Crystal record: BaPbSr2Ti4O12 (P4/mmm)

This crystal was modelled from BaSrHf2O6 (Pmm2; itself made from BaTiO3 by substitution) by replacing Hf by Ti, then replacing 50% of the Ba by Pb in an ordered pattern.

Method
VASP relaxed the cell in r2SCAN, with PBE PAW potentials (O, Ti_sv, Sr_sv, Ba_sv_GW, Pb_d), a 520 eV cutoff, Gaussian smearing of 0.02 eV. That geometry also served for the hybrid HSE06 (VASP).

Computing times, on virtual CPUs of a shared server
Method | k-points | One run
r2SCAN (VASP) | 4×4×3 | not given
r2SCAN (GPAW) | 4×4×3 | 24 min on 8 CPUs
r2SCAN+rVV10 (VASP) | 4×4×3 | not given
HSE06 (VASP) | 2×2×2 | not given
One run is the wall time to compute the 20-atom cell from scratch, at fixed geometry with those k-points, plus any analysis of its bands, orbitals and charges, which differs between methods.

A machine-learned potential finds that this structure, once disturbed, distorts and gains at least 10 meV per atom. Spin-orbit coupling is left out of the properties listed below, though the crystal holds Pb.

Properties
Method | Band gap (eV) | Formation energy (eV/atom) | Volume per atom (Å³)
r2SCAN | 2.27 | −3.251 | 12.25
HSE06 | 3.18 | n/a | n/a

In r2SCAN the gap is direct in this ordered cell; the valence edge is mainly O p; the conduction edge is mainly Ti d.

Stability
At 0 K, the machine-learned potential MACE-MPA-0+D3(BJ) finds it unstable, with imaginary vibration at the zone centre (down to 130i cm⁻¹).

Structure
The crystal is tetragonal (P4/mmm). Its primitive cell in extended XYZ format, in Å:
20
Lattice="5.5728 0 0 0 0 -5.5728 0 7.886 0" pbc="T T T"
O 1.597 1.92 -4.383
O 4.377 1.92 -1.591
O 2.987 0 -2.987
O 0.201 0 -0.201
O 4.377 1.92 -4.383
O 1.597 1.92 -1.591
O 1.597 5.966 -4.383
O 4.377 5.966 -1.591
O 2.987 3.943 -2.987
O 0.201 3.943 -0.201
O 4.377 5.966 -4.383
O 1.597 5.966 -1.591
Sr 2.987 0 -0.201
Sr 0.201 0 -2.987
Pb 2.987 3.943 -0.201
Ba 0.201 3.943 -2.987
Ti 2.987 1.946 -2.987
Ti 0.201 1.946 -0.201
Ti 2.987 5.94 -2.987
Ti 0.201 5.94 -0.201